Tetragonal MoAg4Zn from first principles

This crystal was derived from MoPd4Zn (P4/mmm) by replacing Pd by Ag.

How was it computed?
PBEsol: plane-wave DFT (our DFT code), gave the structure
MACE-MPA-0: machine-learned potential, relaxed for itself

Computing times, on virtual CPUs of a shared AMD EPYC server
Method | k-points | One run
PBEsol (our DFT code) | 14×14×4 | 41 s on 1 CPU
r2SCAN (our DFT code) | 14×14×4 | 61 s on 1 CPU
TM (VASP) | 14×14×4 | not given
HSE06 (our DFT code) | 11×11×3 | 35 s on 6 CPUs
MACE-MPA-0 | n/a | under 1 s on 1 CPU
One run is the wall time to compute the 6-atom cell from scratch, at fixed geometry with those k-points, plus any analysis of its bands, orbitals and charges, which differs between methods.

A machine-learned potential finds that this structure, once disturbed, distorts and gains at least 12 meV per atom. In a related crystal, the Drude plasma energy (mean over directions) still moved with a finer grid through the Fermi surface. PBEsol: This metal's shear constants change too much with the k-mesh or smearing to give. The plasma energy is the unscreened one, from the bands' slopes on the Fermi surface, which was sampled on a fine grid of its own, and not on the k-mesh. It is not the plasmon's energy, which is shifted by transitions between bands. Among metals that have been measured, Drude fits to optical data mostly come within 10% of such values for simple and noble metals. They are up to about 40% lower for transition metals and their compounds, and lower still for strongly correlated ones. The mean over directions is a root mean square, and can be far from the value in any one direction: here the values in the basal plane and along c differ by a factor of up to 1.7. The product ρλ of resistivity and mean free path follows from the Fermi surface alone, which was sampled on a fine grid of its own, and not on the k-mesh. It assumes one mean free path λ for all electrons, and gives neither ρ nor λ by itself. The smaller it is, the less resistivity a thin film's or wire's surfaces add. As a guide to real films it is rough: among metals that have been measured, fits to resistivity against thickness match it for some, and are larger for most, at times tenfold. The mean over directions is a harmonic one, and can be far from the value in any one direction: here the values in the basal plane and along c differ by a factor of up to 2.4.

What does the calculation predict?
Formation energy (eV/atom): PBEsol gives 0.167, MACE-MPA-0 gives 0.193
Volume per atom (Å³): PBEsol gives 15.77, MACE-MPA-0 gives 16.84
Drude plasma energy (mean over directions), in eV: PBEsol gives 6.16
Resistivity times mean free path, ρλ (mean over directions), in 10⁻¹⁶ Ω m²: PBEsol gives 11.00

It has no band gap in PBEsol. It has none in HSE06 either.

What is known of its stability?
At 0 K, PBEsol finds no imaginary vibration at the zone centre, though MACE-MPA-0 finds it unstable, with imaginary vibration in a supercell of 24 atoms (down to 108i cm⁻¹). In PBEsol it is unstable against its elements.

Where are the atoms?
data_MoAg4Zn
_symmetry_space_group_name_H-M 'P4/mmm'
_symmetry_Int_Tables_number 123
_cell_length_a 2.758
_cell_length_b 2.758
_cell_length_c 12.437
_cell_angle_alpha 90
_cell_angle_beta 90
_cell_angle_gamma 90
loop_
_atom_site_label
_atom_site_fract_x
_atom_site_fract_y
_atom_site_fract_z
Zn1 0.5 0.5 0.5
Mo1 0 0 0
Ag1 0 0 0.3444
Ag2 0.5 0.5 0.1708